Relaxed structures: CuGe2P3

Films of CuGe2P3 were cut with (010) or (100) faces. Each has the bulk's composition, and bare surfaces. Indices refer to the conventional cell of the ordered crystal (Imm2). The in-plane lattice was held at the bulk's, and all atoms relaxed.

CuGe2P3 (Imm2), relaxed in r2SCAN+rVV10:
{"group": "Imm2", "cell": {"a": 3.772, "b": 11.274, "c": 5.349}, "sites": [["Cu", "2a", 0, 0, 0.0021], ["Ge", "4d", 0, 0.3372, 0.0169], ["P", "2b", 0, 0.5, 0.2748], ["P", "4d", 0, 0.1612, 0.2494]]}

The (010) surface of CuGe2P3 (Imm2), 11.3 Å film, relaxed in r2SCAN:
12
Lattice="3.7839 0 0 0 5.3655 0 0 0 22.3165" pbc="T T F"
P 1.892 1.395 6.145
Ge 0 0.328 6.921
Cu 1.892 2.53 8.213
P 0 3.827 8.286
P 1.892 1.226 10.103
Ge 0 5.132 10.2
Ge 1.892 2.449 12.116
P 0 3.908 12.214
P 1.892 1.144 14.031
Cu 0 5.212 14.103
Ge 1.892 3.011 15.396
P 0 4.077 16.172

The (010) surface of CuGe2P3 (Imm2), 11.3 Å film, relaxed in PBEsol:
12
Lattice="3.7813 0 0 0 5.3421 0 0 0 22.3165" pbc="T T F"
P 1.891 1.404 6.143
Ge 0 0.363 6.982
Cu 1.891 2.503 8.205
P 0 3.783 8.292
P 1.891 1.221 10.083
Ge 0 5.099 10.208
Ge 1.891 2.428 12.109
P 0 3.892 12.233
P 1.891 1.112 14.024
Cu 0 5.174 14.111
Ge 1.891 3.034 15.335
P 0 4.075 16.173

The (010) surface of CuGe2P3 (Imm2), 11.3 Å film, relaxed in r2SCAN+rVV10:
12
Lattice="3.7719 0 0 0 5.3487 0 0 0 22.3165" pbc="T T F"
P 1.886 1.395 6.144
Ge 0 0.335 6.935
Cu 1.886 2.515 8.218
P 0 3.813 8.292
P 1.886 1.221 10.103
Ge 0 5.112 10.204
Ge 1.886 2.438 12.113
P 0 3.895 12.214
P 1.886 1.138 14.025
Cu 0 5.19 14.099
Ge 1.886 3.009 15.382
P 0 4.069 16.172

The (100) surface of CuGe2P3 (Imm2), 7.6 Å film, relaxed in r2SCAN:
24
Lattice="11.3066 0 0 0 5.3655 0 0 0 18.673" pbc="T T F"
P 0 1.343 6.134
P 3.757 1.26 6.307
P 7.55 1.26 6.307
Cu 5.653 2.363 6.889
Ge 1.86 2.343 6.953
Ge 9.446 2.343 6.953
Cu 0 0.229 8.243
Ge 3.838 0.044 8.27
Ge 7.468 0.044 8.27
P 5.653 3.991 8.393
P 1.801 4.143 8.438
P 9.505 4.143 8.438
P 3.852 1.46 10.235
P 7.454 1.46 10.235
P 0 1.309 10.28
Ge 1.815 2.727 10.403
Ge 9.492 2.727 10.403
Cu 5.653 2.912 10.43
Ge 3.793 5.026 11.72
Ge 7.514 5.026 11.72
Cu 0 5.045 11.784
P 1.896 3.943 12.366
P 9.41 3.943 12.366
P 5.653 4.026 12.539

The (100) surface of CuGe2P3 (Imm2), 7.6 Å film, relaxed in PBEsol:
24
Lattice="11.2799 0 0 0 5.3421 0 0 0 18.673" pbc="T T F"
P 0 1.328 6.104
P 3.755 1.255 6.305
P 7.524 1.255 6.305
Cu 5.64 2.33 6.917
Ge 1.846 2.311 6.995
Ge 9.434 2.311 6.995
Cu 0 0.268 8.212
Ge 3.836 0.051 8.278
Ge 7.444 0.051 8.278
P 5.64 3.95 8.414
P 1.776 4.148 8.446
P 9.504 4.148 8.446
P 3.864 1.477 10.227
P 7.416 1.477 10.227
P 0 1.279 10.259
Ge 1.804 2.722 10.395
Ge 9.476 2.722 10.395
Cu 5.64 2.939 10.461
Ge 3.794 4.982 11.678
Ge 7.486 4.982 11.678
Cu 0 5.001 11.756
P 1.885 3.926 12.368
P 9.395 3.926 12.368
P 5.64 3.999 12.569

The (100) surface of CuGe2P3 (Imm2), 7.6 Å film, relaxed in r2SCAN+rVV10:
24
Lattice="11.2747 0 0 0 5.3487 0 0 0 18.673" pbc="T T F"
P 0 1.339 6.118
P 3.748 1.251 6.307
P 7.527 1.251 6.307
Cu 5.637 2.354 6.899
Ge 1.852 2.331 6.959
Ge 9.422 2.331 6.959
Cu 0 0.239 8.23
Ge 3.829 0.048 8.273
Ge 7.446 0.048 8.273
P 5.637 3.976 8.404
P 1.793 4.133 8.439
P 9.481 4.133 8.439
P 3.844 1.458 10.234
P 7.431 1.458 10.234
P 0 1.301 10.269
Ge 1.808 2.722 10.4
Ge 9.466 2.722 10.4
Cu 5.637 2.913 10.443
Ge 3.785 5.005 11.714
Ge 7.49 5.005 11.714
Cu 0 5.029 11.774
P 1.889 3.926 12.366
P 9.385 3.926 12.366
P 5.637 4.014 12.555
